TaNbF8 (Cmmm)

This crystal was built from NbF4 (I4/mmm) by replacing 50% of the Nb by Ta in an ordered pattern.

How was it computed?
Structure relaxed by r2SCAN+D3(BJ) in our DFT code. Relaxed separately: the hybrid HSE06+D3(BJ) (our DFT code) and rVV10 (our DFT code).

Computing times, on virtual CPUs of a shared AMD EPYC server
Method | k-points | One run
r2SCAN+D3(BJ) (our DFT code) | 6×6×5 | 44 s on 1 CPU
r2SCAN+D3(BJ) (VASP) | 6×6×5 | not given
rVV10 (our DFT code) | 6×6×5 | 29 s on 1 CPU
rSCAN (GPAW) | 6×6×5 | not given
MS0 (VASP) | 6×6×5 | not given
HSE06+D3(BJ) (our DFT code) | 6×6×5 | 34 s on 4 CPUs
One run is the wall time to compute the 10-atom cell from scratch, at fixed geometry with those k-points, plus any analysis of its bands, orbitals and charges, which differs between methods.

HSE06+D3(BJ) (our DFT code): In tests on layered crystals, this functional made a layer's own lattice about 1% too small, and put the layers about 3% too close.

Where are the atoms?
data_TaNbF8
_symmetry_space_group_name_H-M 'Cmmm'
_symmetry_Int_Tables_number 65
_cell_length_a 5.78
_cell_length_b 7.88
_cell_length_c 5.778
_cell_angle_alpha 90
_cell_angle_beta 90
_cell_angle_gamma 90
loop_
_atom_site_label
_atom_site_fract_x
_atom_site_fract_y
_atom_site_fract_z
F1 0.2415 0 0.2405
F2 0 0.2383 0
F3 0 0.2615 0.5
Ta1 0 0 0
Nb1 0 0.5 0.5

What does the calculation predict?
Band gap (eV): r2SCAN+D3(BJ) gives 0.18, HSE06+D3(BJ) gives 0.96, rVV10 gives 0.00
Formation energy (eV/atom): r2SCAN+D3(BJ) gives −3.181, HSE06+D3(BJ) gives −2.993, rVV10 gives −3.072
Volume per atom (Å³): r2SCAN+D3(BJ) gives 13.16, HSE06+D3(BJ) gives 13.56, rVV10 gives 13.44
Bulk modulus (GPa): HSE06+D3(BJ) gives 44, rVV10 gives 50
Shear modulus (GPa): HSE06+D3(BJ) gives 32, rVV10 gives 35

Local-orbital LDA in the program SIESTA disagrees on the bulk modulus, giving 75 GPa. PBEsol+DMFT in the program w2dynamics has no result, as its self-consistent loop didn't settle.

What is known of its stability?
At 0 K, r2SCAN+D3(BJ) finds no imaginary vibration at the zone centre. Its r2SCAN+D3(BJ) energy of mixing from NbF4 and TaF4 in the I4/mmm structure is −25 meV/atom.